Relaxed structures: In4Ga3Sb7

One point defect at a time was put into In4Ga3Sb7: Ga vacancy (site 2 of 3); Ga vacancy (site 3 of 3); Sb vacancy (site 7 of 7). The perfect cell has 28 atoms. Its lattice was held, and the atoms relaxed.

A neutral Ga vacancy (site 2 of 3) in In4Ga3Sb7 (Imm2), 28-atom cell, relaxed in r2SCAN:
27
Lattice="-4.5147 -4.5145 0 4.5147 -4.5145 0 2.2574 -2.2573 22.2798" pbc="T T T"
Sb -0.001 -6.779 1.471
Sb 0.001 -2.25 1.471
Ga 2.257 -6.772 2.975
Ga 2.257 -2.257 2.98
Sb -2.256 -4.512 4.471
Sb 2.256 -4.517 4.471
In 0 -4.515 6.196
In 4.515 -4.515 6.194
Sb -0.02 -6.772 7.896
Sb 0.02 -2.257 7.896
In 2.257 -6.772 9.583
In 2.257 -2.257 9.656
Sb 2.256 -8.995 11.328
Sb 2.259 -4.548 11.328
In 0 -4.515 13.067
In 4.515 -4.515 13.072
Sb -0.145 -6.77 14.81
Sb 4.66 -6.773 14.81
Ga 2.257 -6.772 16.018
Sb 2.255 -9.147 17.258
Sb 2.26 -4.397 17.258
In 0 -4.515 18.995
In 4.515 -4.515 19
Sb 0.022 -6.77 20.742
Sb 4.492 -6.773 20.742
Ga 2.257 -2.257 22.222
Ga 2.257 -6.772 22.258

A neutral Ga vacancy (site 2 of 3) in In4Ga3Sb7 (Imm2), 28-atom cell, relaxed in PBEsol:
27
Lattice="-4.5 -4.5 0 4.5 -4.5 0 2.25 -2.25 22.113" pbc="T T T"
Sb -0.002 -6.762 1.441
Sb 0.002 -2.238 1.441
Ga 2.25 -6.75 2.942
Ga 2.25 -2.25 2.95
Sb -2.246 -4.496 4.438
Sb 2.246 -4.504 4.438
In 0 -4.5 6.163
In 4.5 -4.5 6.154
Sb -0.031 -6.752 7.856
Sb 0.031 -2.248 7.856
In 2.25 -6.75 9.518
In 2.25 -2.25 9.63
Sb 2.251 -8.951 11.282
Sb 2.249 -4.549 11.282
In 0 -4.5 13.015
In 4.5 -4.5 13.013
Sb -0.212 -6.751 14.769
Sb 4.712 -6.749 14.769
Ga 2.25 -6.75 15.905
Sb 2.249 -9.191 17.056
Sb 2.251 -4.309 17.056
In 0 -4.5 18.811
In 4.5 -4.5 18.813
Sb 4.47 -6.751 20.547
Sb 0.03 -6.749 20.547
Ga 2.25 -2.25 22.018
Ga 2.25 -6.75 22.074

A neutral Ga vacancy (site 3 of 3) in In4Ga3Sb7 (Imm2), 28-atom cell, relaxed in r2SCAN:
27
Lattice="-4.5147 -4.5145 0 4.5147 -4.5145 0 2.2574 -2.2573 22.2798" pbc="T T T"
Ga 0 -4.515 0.24
Ga 4.515 -4.515 0.24
Sb -0.09 -6.772 1.745
Sb 0.09 -2.257 1.745
Ga 2.257 -6.772 3.028
Sb -2.258 -4.658 4.231
Sb 2.258 -4.371 4.231
In 0 -4.515 5.969
In 4.515 -4.515 5.971
Sb 0.034 -6.771 7.715
Sb -0.034 -2.258 7.715
In 2.257 -2.257 9.386
In 2.257 -6.772 9.46
Sb -2.259 -4.535 11.144
Sb 2.259 -4.494 11.144
In 0 -4.515 12.843
In 4.515 -4.515 12.85
Sb 0.002 -6.768 14.568
Sb 4.512 -6.775 14.568
Ga 2.257 -6.772 16.066
Ga 2.257 -2.257 16.062
Sb 2.243 -9.03 17.563
Sb 2.272 -4.514 17.563
In 0 -4.515 19.255
In 4.515 -4.515 19.312
Sb 4.514 -6.802 21.007
Sb 0 -6.742 21.007

A neutral Ga vacancy (site 3 of 3) in In4Ga3Sb7 (Imm2), 28-atom cell, relaxed in PBEsol:
27
Lattice="-4.5 -4.5 0 4.5 -4.5 0 2.25 -2.25 22.113" pbc="T T T"
Ga 0 -4.5 0.284
Ga 4.5 -4.5 0.283
Sb -0.16 -6.751 1.8
Sb 0.16 -2.249 1.8
Ga 2.25 -6.75 2.999
Sb -2.252 -4.712 4.122
Sb 2.252 -4.288 4.122
In 0 -4.5 5.875
In 4.5 -4.5 5.879
Sb 0.05 -6.749 7.618
Sb -0.05 -2.251 7.618
In 2.25 -2.25 9.266
In 2.25 -6.75 9.381
Sb -2.254 -4.533 11.043
Sb 2.254 -4.467 11.043
In 0 -4.5 12.734
In 4.5 -4.5 12.747
Sb 4.496 -6.756 14.461
Sb 0.004 -6.744 14.461
Ga 2.25 -6.75 15.959
Ga 2.25 -2.25 15.951
Sb 2.225 -9.002 17.455
Sb 2.275 -4.498 17.455
In 0 -4.5 19.122
In 4.5 -4.5 19.218
Sb 4.499 -6.796 20.893
Sb 0.001 -6.704 20.893

A neutral Sb vacancy (site 7 of 7) in In4Ga3Sb7 (Imm2), 28-atom cell, relaxed in r2SCAN:
27
Lattice="-4.5147 -4.5145 0 4.5147 -4.5145 0 2.2574 -2.2573 22.2798" pbc="T T T"
Ga -3.781 -4.517 0.4
Sb 0.204 -6.602 1.264
Sb 0.204 -2.431 1.266
Ga -2.071 -6.763 2.821
Ga 2.44 -6.785 2.82
Sb -2.142 -4.517 4.344
Sb 2.434 -4.517 4.328
In 0.126 -4.51 6.047
In 0.121 -9.038 6.108
Sb 0.01 -6.759 7.785
Sb 0.007 -2.276 7.804
In 2.231 -6.775 9.53
In 2.254 -2.259 9.524
Sb 2.14 -9.035 11.247
Sb 2.146 -4.513 11.245
In 4.377 -4.559 12.977
In -0.137 -4.475 12.972
Sb -0.206 -6.773 14.649
Sb 4.278 -6.776 14.767
Ga 2.088 -2.259 16.182
Ga 1.934 -6.775 16.269
Sb 1.88 -9.09 17.74
Sb 1.878 -4.46 17.738
In 4.096 -8.749 19.509
In 4.094 -4.796 19.506
Sb 0.2 -6.774 20.747
Ga 2.852 -6.773 21.487

A neutral Sb vacancy (site 7 of 7) in In4Ga3Sb7 (Imm2), 28-atom cell, relaxed in PBEsol:
27
Lattice="-4.5 -4.5 0 4.5 -4.5 0 2.25 -2.25 22.113" pbc="T T T"
Ga -3.71 -4.504 0.385
Sb 0.18 -6.583 1.229
Sb 0.18 -2.423 1.234
Ga 2.406 -6.76 2.781
Ga -2.088 -6.744 2.782
Sb -2.155 -4.502 4.288
Sb 2.416 -4.502 4.28
In 0.116 -4.492 5.982
In 0.107 -9.012 6.058
Sb 0.005 -6.731 7.715
Sb 0.004 -2.273 7.744
In 2.219 -6.752 9.455
In 2.252 -2.252 9.451
Sb 2.138 -9.005 11.168
Sb 2.146 -4.499 11.169
In 4.372 -4.558 12.892
In -0.128 -4.446 12.883
Sb -0.191 -6.75 14.533
Sb 4.277 -6.755 14.693
Ga 2.118 -2.252 16.084
Ga 1.929 -6.751 16.165
Sb 1.878 -9.054 17.629
Sb 1.88 -4.449 17.63
In 4.093 -8.643 19.374
In 4.094 -4.862 19.376
Sb 0.207 -6.752 20.513
Ga 2.802 -6.751 21.397
